Relaxed structures from a DFT study of InGaZnO4 (R3m) with B on 25% of the In sites (3.1×10²¹ cm⁻³); crystal with Ga and Zn in separate layers, periodic array of neutral dopants, at the undoped r2SCAN lattice

They can include metastable forms, forms that only their symmetry keeps from distorting, and reference structures, such as a clean host or a free molecule. Many lattices were held, and may come from another functional.

A doped cell at another concentration (1 B, 9 Ga, 8 In, 36 O and 9 Zn atoms), relaxed in r2SCAN on the undoped crystal's lattice:
63
Lattice="-4.966 8.6013 0 9.932 0 0 4.966 -0.9557 -8.5883" pbc="T T T"
Zn 3.326 1.894 -8.578
Zn 1.657 4.839 -8.564
Zn 3.241 7.613 -8.54
O 8.259 0.935 -8.083
O 3.301 3.842 -8.081
O 9.938 3.864 -8.052
O 4.985 0.928 -7.991
O 11.579 0.965 -8.036
O 6.674 3.825 -8.025
O 1.561 6.72 -7.97
O 4.933 6.689 -8.046
O 8.251 6.679 -8.038
O 9.886 1.933 -6.163
Ga 8.253 0.965 -6.076
O 3.334 1.921 -6.14
O 6.599 1.928 -6.055
Ga 3.324 3.821 -6.091
Ga 6.636 3.834 -6.058
Ga 9.944 3.832 -6.068
O 4.988 4.749 -6.143
O 1.667 4.776 -6.1
Ga 8.211 6.72 -6.12
O 3.273 7.667 -6.14
O 6.603 7.651 -6.097
Ga 4.951 0.95 -6.043
Ga 11.573 0.976 -6.045
Ga 1.63 6.69 -6.033
Ga 4.942 6.687 -6.045
O 8.288 4.841 -5.945
O -0.083 7.617 -5.899
O 1.673 1.111 -4.181
O 4.845 6.601 -4.183
O 4.942 0.949 -4.058
O 8.245 0.976 -4.136
O 0.055 3.791 -4.12
O 3.334 3.813 -4.146
O 6.639 3.851 -4.068
O 1.701 6.663 -4.107
O -1.808 6.764 -3.821
In 3.269 1.897 -3.102
In 8.363 4.682 -3.081
In 4.974 4.825 -3.118
In 0.106 7.627 -3.091
In 3.411 7.65 -3.052
In 9.981 1.82 -3.046
In 6.634 1.909 -2.999
In 1.71 4.745 -3.04
B -2.428 7.123 -2.587
O 6.601 -0.009 -1.977
O 1.69 2.849 -1.966
O 4.949 2.891 -2
O 8.286 2.878 -1.965
O 0.044 5.712 -2.003
O 3.353 5.711 -1.989
O 6.807 6.082 -1.982
O -1.872 8.24 -1.975
O 9.762 0.093 -1.93
Zn 9.896 0.006 -0.066
Zn 3.322 5.746 -0.054
Zn 6.593 0.012 -0.009
Zn 1.644 2.863 -0.011
Zn 4.951 2.879 -0.011
Zn 0.027 5.731 -0.011

A doped cell at another concentration (1 B, 9 Ga, 8 In, 36 O and 9 Zn atoms), relaxed in r2SCAN on the undoped crystal's lattice:
63
Lattice="-4.966 8.6013 0 9.932 0 0 4.966 -0.9557 -8.5883" pbc="T T T"
Zn 3.341 1.914 -8.56
Zn 6.621 1.893 -8.575
Zn 9.902 1.914 -8.56
O 11.587 1 -8.05
O 3.29 3.893 -8.095
O 9.953 3.893 -8.095
O 4.964 6.677 -8.053
O 8.279 6.677 -8.053
O 4.988 0.908 -7.996
O 8.255 0.908 -7.996
O 6.621 3.842 -8.033
O 1.655 6.747 -7.965
O 3.353 1.958 -6.187
O 9.89 1.958 -6.187
O 6.621 7.705 -6.198
Ga 11.587 1.027 -6.067
O 6.621 1.922 -6.09
Ga 3.312 3.846 -6.091
Ga 6.621 3.819 -6.05
Ga 9.93 3.846 -6.091
O 1.655 4.789 -6.071
Ga 5.028 6.705 -6.116
Ga 8.215 6.705 -6.116
Ga 4.964 0.945 -6.045
Ga 8.279 0.945 -6.045
O 4.972 4.805 -6.027
O 8.27 4.805 -6.027
Ga 1.655 6.696 -6.012
O -0.07 7.592 -5.914
O 3.381 7.592 -5.914
O 1.655 1.134 -4.212
O 4.976 0.966 -4.12
O 8.267 0.966 -4.12
O 0.009 3.798 -4.131
O 3.301 3.798 -4.131
O 6.621 3.8 -4.073
O 1.655 6.7 -4.065
O 5.382 6.668 -4.043
O 7.861 6.668 -4.043
B 6.621 6.606 -3.411
In 1.655 4.749 -3.07
In 3.253 1.817 -3.03
In 9.99 1.817 -3.03
In 6.621 1.874 -2.995
In 4.905 4.654 -3.032
In 8.338 4.654 -3.032
In -0.04 7.669 -3.012
In 3.35 7.669 -3.012
O 6.621 5.894 -2.172
O 3.447 0.04 -1.953
O 6.621 -0.023 -1.97
O 9.796 0.04 -1.953
O -0.031 5.726 -2.038
O 3.342 5.726 -2.038
O 4.954 2.841 -1.95
O 8.288 2.841 -1.95
O 1.655 2.891 -1.949
Zn 3.306 -0.008 -0.071
Zn 9.936 -0.008 -0.071
Zn 0.009 5.747 -0.055
Zn 3.301 5.747 -0.055
Zn 6.621 0.043 -0.012
Zn -3.311 5.842 -0.049

A doped cell at another concentration (1 B, 9 Ga, 8 In, 36 O and 9 Zn atoms), relaxed in r2SCAN on the undoped crystal's lattice:
63
Lattice="-4.966 8.6013 0 9.932 0 0 4.966 -0.9557 -8.5883" pbc="T T T"
Zn 4.973 4.774 -8.58
Zn 8.269 4.774 -8.581
Zn 6.621 7.646 -8.577
Zn 1.654 4.796 -8.549
Zn 0.017 7.647 -8.527
Zn 3.291 7.647 -8.525
O 4.991 0.96 -8.068
O 8.251 0.961 -8.067
O 3.289 3.834 -8.069
O 9.952 3.833 -8.068
O 4.943 6.698 -8.051
O 8.297 6.697 -8.051
O 11.587 0.973 -8.048
O 6.621 3.79 -8.042
O 1.653 6.683 -7.977
Ga 4.97 0.962 -6.061
Ga 8.272 0.962 -6.061
Ga 11.587 0.959 -6.064
O 3.355 1.92 -6.14
O 9.888 1.919 -6.14
Ga 3.314 3.824 -6.067
Ga 6.621 3.821 -6.062
Ga 9.928 3.824 -6.067
O 1.655 4.776 -6.085
O 4.98 4.753 -6.146
O 8.262 4.753 -6.144
O 6.621 7.644 -6.137
O 0.013 7.685 -6.118
O 3.295 7.685 -6.119
O 6.621 1.91 -5.973
Ga 1.654 6.698 -6.022
Ga 4.967 6.695 -6.042
Ga 8.275 6.695 -6.041
O 1.655 1.14 -4.206
O -1.491 6.596 -4.183
O 4.801 6.598 -4.184
O -0.004 3.828 -4.125
O 3.314 3.828 -4.126
O 1.655 6.697 -4.102
O 4.922 0.928 -4.04
O 8.319 0.927 -4.04
O 6.621 3.879 -4.048
In 3.252 1.895 -3.097
In 9.99 1.894 -3.097
In 1.655 4.781 -3.061
In 4.95 4.841 -3.075
In 8.291 4.839 -3.075
In -0.053 7.606 -3.058
In 3.361 7.606 -3.058
In 6.621 1.912 -3.005
O 6.62 -0.026 -1.981
O 1.655 2.867 -1.999
O 4.937 2.884 -1.998
O 8.304 2.883 -1.998
O 0.002 5.731 -1.959
O 3.307 5.731 -1.96
O 6.62 6.234 -1.972
B -3.312 7.652 -2.045
O -2.084 8.361 -1.963
O 5.391 8.362 -1.964
Zn 1.655 2.873 -0.055
Zn -1.645 2.873 -0.014
Zn 4.955 2.873 -0.014

A doped cell (Ga4In3Zn4BO16), relaxed in r2SCAN on the undoped crystal's lattice:
{"group": "R3m", "cell": {"a": 6.621, "c": 25.765}, "sites": [["B", "3a", 0, 0, 0.7464], ["Ga", "3a", 0, 0, 0.5713], ["Ga", "9b", 0.0007, 0.5004, 0.5674], ["In", "9b", 0.015, 0.5075, 0.7879], ["O", "3a", 0, 0, 0.0748], ["O", "3a", 0, 0, 0.4802], ["O", "3a", 0, 0, 0.6459], ["O", "3a", 0, 0, 0.9078], ["O", "9b", 0.1705, 0.341, 0.9796], ["O", "9b", 0.1718, 0.3436, 0.2365], ["O", "9b", 0.1764, 0.3529, 0.8286], ["O", "9b", 0.2093, 0.4187, 0.4099], ["Zn", "3a", 0, 0, 0.9978], ["Zn", "9b", 0.1676, 0.3352, 0.3333]]}

A doped cell (1 B, 4 Ga, 3 In, 16 O and 4 Zn atoms), relaxed in r2SCAN on the undoped crystal's lattice:
28
Lattice="-3.3106 5.7342 0 6.6213 0 0 0 -3.8228 -8.5883" pbc="T T T"
Zn 3.309 -3.822 -8.587
Zn 4.918 -0.928 -8.502
O 1.702 0.929 -8.134
O -0.024 -1.898 -8
O 3.226 -1.921 -7.99
O -1.689 1.034 -7.99
Ga -0.033 -1.892 -6.05
O 4.954 -0.949 -6.141
Ga 1.63 0.97 -6.147
O 0.03 1.894 -6.119
Ga 3.284 -1.91 -6.036
O 1.604 -0.891 -5.999
Ga -1.67 0.978 -6.036
O 3.229 1.924 -5.999
O 4.93 0.91 -4.167
O 0.021 3.877 -4.167
O 3.296 3.831 -4.069
O 1.589 0.994 -3.829
In 4.96 -0.952 -3.203
In 1.772 -1.102 -3.044
In 3.496 1.883 -3.044
B 0.927 1.376 -2.635
O 3.439 -0.074 -1.965
O 0.195 0.366 -2.026
O 1.436 2.515 -2.026
O -2.054 3.097 -1.772
Zn 0.011 0.055 -0.056
Zn 1.613 2.83 -0.056
